Relaxed structures: As4Te3S3

Biaxial strain was applied to As4Te3S3 in the (001) plane. Positive strain is tensile. Indices refer to the conventional cell of the ordered crystal (Cm). The atoms and the rest of the lattice relaxed, so that the only stress is the imposed one.

As4Te3S3 (Cm), relaxed in HSE06+D3 (VASP):
{"group": "Cm", "cell": {"a": 13.89, "b": 3.77, "c": 9.743, "beta": 95.15}, "sites": [["As", "2a", 0.1185, 0, 0.4243], ["As", "2a", 0.2252, 0.5, 0.1462], ["As", "2a", 0.3068, 0, 0.869], ["As", "2a", 0.3794, 0.5, 0.5553], ["S", "2a", 0.2672, 0, 0.3584], ["S", "2a", 0.3654, 0.5, 0.0408], ["S", "2a", 0.4521, 0, 0.6761], ["Te", "2a", 0.0301, 0.5, 0.266], ["Te", "2a", 0.1354, 0, 0.9754], ["Te", "2a", 0.22, 0.5, 0.6885]]}

As4Te3S3 (Cm), -1.2% biaxial strain in the (001) plane, relaxed in HSE06+D3 (VASP):
{"group": "Cm", "cell": {"a": 13.712, "b": 3.725, "c": 9.808, "beta": 94.73}, "sites": [["As", "2a", 0.1171, 0, 0.4246], ["As", "2a", 0.2251, 0.5, 0.1462], ["As", "2a", 0.307, 0, 0.8682], ["As", "2a", 0.3808, 0.5, 0.5557], ["S", "2a", 0.2681, 0, 0.3589], ["S", "2a", 0.367, 0.5, 0.0388], ["S", "2a", 0.4542, 0, 0.6768], ["Te", "2a", 0.0281, 0.5, 0.2662], ["Te", "2a", 0.1338, 0, 0.9764], ["Te", "2a", 0.2186, 0.5, 0.6883]]}

As4Te3S3 (Cm), -1.2% biaxial strain in the (001) plane, relaxed in rev-vdW-DF2 (VASP):
{"group": "Cm", "cell": {"a": 13.395, "b": 3.796, "c": 9.751, "beta": 96.01}, "sites": [["As", "2a", 0.1151, 0, 0.4327], ["As", "2a", 0.222, 0.5, 0.1454], ["As", "2a", 0.311, 0, 0.8648], ["As", "2a", 0.3837, 0.5, 0.5516], ["S", "2a", 0.2735, 0, 0.3634], ["S", "2a", 0.3729, 0.5, 0.0383], ["S", "2a", 0.4591, 0, 0.6856], ["Te", "2a", 0.0218, 0.5, 0.2657], ["Te", "2a", 0.127, 0, 0.9705], ["Te", "2a", 0.2138, 0.5, 0.6819]]}

As4Te3S3 (Cm), -1.2% biaxial strain in the (001) plane, relaxed in r2SCAN+D3(BJ) (VASP):
{"group": "Cm", "cell": {"a": 13.57, "b": 3.756, "c": 9.814, "beta": 95.17}, "sites": [["As", "2a", 0.117, 0, 0.4269], ["As", "2a", 0.2234, 0.5, 0.145], ["As", "2a", 0.3075, 0, 0.8669], ["As", "2a", 0.3835, 0.5, 0.5555], ["S", "2a", 0.2697, 0, 0.3593], ["S", "2a", 0.3683, 0.5, 0.0391], ["S", "2a", 0.4572, 0, 0.6799], ["Te", "2a", 0.0251, 0.5, 0.268], ["Te", "2a", 0.1304, 0, 0.974], ["Te", "2a", 0.2179, 0.5, 0.6855]]}

As4Te3S3 (Cm), +1.2% biaxial strain in the (001) plane, relaxed in HSE06+D3 (VASP):
{"group": "Cm", "cell": {"a": 14.043, "b": 3.815, "c": 9.675, "beta": 95.64}, "sites": [["As", "2a", 0.1196, 0, 0.4242], ["As", "2a", 0.2251, 0.5, 0.146], ["As", "2a", 0.3066, 0, 0.8695], ["As", "2a", 0.3784, 0.5, 0.5551], ["S", "2a", 0.2666, 0, 0.3583], ["S", "2a", 0.3641, 0.5, 0.0426], ["S", "2a", 0.4501, 0, 0.6762], ["Te", "2a", 0.0317, 0.5, 0.2656], ["Te", "2a", 0.1366, 0, 0.974], ["Te", "2a", 0.2211, 0.5, 0.6883]]}

As4Te3S3 (Cm), +1.2% biaxial strain in the (001) plane, relaxed in rev-vdW-DF2 (VASP):
{"group": "Cm", "cell": {"a": 13.721, "b": 3.888, "c": 9.584, "beta": 96.55}, "sites": [["As", "2a", 0.1175, 0, 0.4328], ["As", "2a", 0.2217, 0.5, 0.1455], ["As", "2a", 0.3106, 0, 0.8664], ["As", "2a", 0.3819, 0.5, 0.5503], ["S", "2a", 0.2716, 0, 0.3617], ["S", "2a", 0.3701, 0.5, 0.0425], ["S", "2a", 0.4557, 0, 0.6839], ["Te", "2a", 0.0248, 0.5, 0.266], ["Te", "2a", 0.1293, 0, 0.9686], ["Te", "2a", 0.2168, 0.5, 0.6823]]}

As4Te3S3 (Cm), +1.2% biaxial strain in the (001) plane, relaxed in r2SCAN+D3(BJ) (VASP):
{"group": "Cm", "cell": {"a": 13.899, "b": 3.847, "c": 9.652, "beta": 95.87}, "sites": [["As", "2a", 0.119, 0, 0.427], ["As", "2a", 0.2226, 0.5, 0.1455], ["As", "2a", 0.3071, 0, 0.8687], ["As", "2a", 0.3824, 0.5, 0.5544], ["S", "2a", 0.2675, 0, 0.3575], ["S", "2a", 0.3652, 0.5, 0.0441], ["S", "2a", 0.4543, 0, 0.6785], ["Te", "2a", 0.0278, 0.5, 0.268], ["Te", "2a", 0.1327, 0, 0.9713], ["Te", "2a", 0.2213, 0.5, 0.6851]]}

As4Te3S3 (Cm), +2.4% biaxial strain in the (001) plane, relaxed in HSE06+D3 (VASP):
{"group": "Cm", "cell": {"a": 14.209, "b": 3.86, "c": 9.606, "beta": 96.15}, "sites": [["As", "2a", 0.121, 0, 0.4242], ["As", "2a", 0.2252, 0.5, 0.1457], ["As", "2a", 0.3064, 0, 0.87], ["As", "2a", 0.377, 0.5, 0.5549], ["S", "2a", 0.2661, 0, 0.3584], ["S", "2a", 0.3629, 0.5, 0.0444], ["S", "2a", 0.4478, 0, 0.6763], ["Te", "2a", 0.0336, 0.5, 0.2652], ["Te", "2a", 0.138, 0, 0.9726], ["Te", "2a", 0.2221, 0.5, 0.6883]]}

As4Te3S3 (Cm), +2.4% biaxial strain in the (001) plane, relaxed in rev-vdW-DF2 (VASP):
{"group": "Cm", "cell": {"a": 13.883, "b": 3.934, "c": 9.501, "beta": 96.92}, "sites": [["As", "2a", 0.1186, 0, 0.4327], ["As", "2a", 0.2214, 0.5, 0.1454], ["As", "2a", 0.3105, 0, 0.8672], ["As", "2a", 0.3812, 0.5, 0.5499], ["S", "2a", 0.2705, 0, 0.361], ["S", "2a", 0.3687, 0.5, 0.0449], ["S", "2a", 0.4541, 0, 0.6836], ["Te", "2a", 0.0262, 0.5, 0.2658], ["Te", "2a", 0.1305, 0, 0.9671], ["Te", "2a", 0.2184, 0.5, 0.6824]]}

As4Te3S3 (Cm), +2.4% biaxial strain in the (001) plane, relaxed in r2SCAN+D3(BJ) (VASP):
{"group": "Cm", "cell": {"a": 14.063, "b": 3.893, "c": 9.571, "beta": 96.31}, "sites": [["As", "2a", 0.12, 0, 0.427], ["As", "2a", 0.2223, 0.5, 0.1454], ["As", "2a", 0.3069, 0, 0.8694], ["As", "2a", 0.3818, 0.5, 0.554], ["S", "2a", 0.2664, 0, 0.3569], ["S", "2a", 0.3637, 0.5, 0.0466], ["S", "2a", 0.4528, 0, 0.6783], ["Te", "2a", 0.0292, 0.5, 0.2678], ["Te", "2a", 0.1339, 0, 0.9695], ["Te", "2a", 0.2229, 0.5, 0.6848]]}

As4Te3S3 (Cm), +2.4% biaxial strain in the (001) plane, other dimensions held, relaxed in HSE06+D3 (VASP):
{"group": "Cm", "cell": {"a": 14.211, "b": 3.86, "c": 9.745, "beta": 95.29}, "sites": [["As", "2a", 0.1219, 0, 0.424], ["As", "2a", 0.2277, 0.5, 0.1446], ["As", "2a", 0.3057, 0, 0.8679], ["As", "2a", 0.3743, 0.5, 0.5552], ["S", "2a", 0.2671, 0, 0.3592], ["S", "2a", 0.3636, 0.5, 0.0383], ["S", "2a", 0.4451, 0, 0.6733], ["Te", "2a", 0.0357, 0.5, 0.268], ["Te", "2a", 0.1391, 0, 0.978], ["Te", "2a", 0.2198, 0.5, 0.6914]]}

As4Te3S3 (Cm), +2.4% biaxial strain in the (001) plane, other dimensions held, relaxed in rev-vdW-DF2 (VASP):
{"group": "Cm", "cell": {"a": 13.883, "b": 3.934, "c": 9.669, "beta": 96.4}, "sites": [["As", "2a", 0.1195, 0, 0.4317], ["As", "2a", 0.2243, 0.5, 0.1441], ["As", "2a", 0.3096, 0, 0.8651], ["As", "2a", 0.3784, 0.5, 0.5512], ["S", "2a", 0.2715, 0, 0.3625], ["S", "2a", 0.3692, 0.5, 0.0393], ["S", "2a", 0.4515, 0, 0.6815], ["Te", "2a", 0.0282, 0.5, 0.2677], ["Te", "2a", 0.1318, 0, 0.9721], ["Te", "2a", 0.216, 0.5, 0.6849]]}

As4Te3S3 (Cm), +2.4% biaxial strain in the (001) plane, other dimensions held, relaxed in r2SCAN+D3(BJ) (VASP):
{"group": "Cm", "cell": {"a": 14.064, "b": 3.893, "c": 9.735, "beta": 95.62}, "sites": [["As", "2a", 0.1207, 0, 0.4261], ["As", "2a", 0.2252, 0.5, 0.144], ["As", "2a", 0.3064, 0, 0.8673], ["As", "2a", 0.3789, 0.5, 0.5549], ["S", "2a", 0.2674, 0, 0.3584], ["S", "2a", 0.3646, 0.5, 0.0409], ["S", "2a", 0.4501, 0, 0.6757], ["Te", "2a", 0.031, 0.5, 0.2699], ["Te", "2a", 0.1353, 0, 0.9747], ["Te", "2a", 0.2206, 0.5, 0.6881]]}
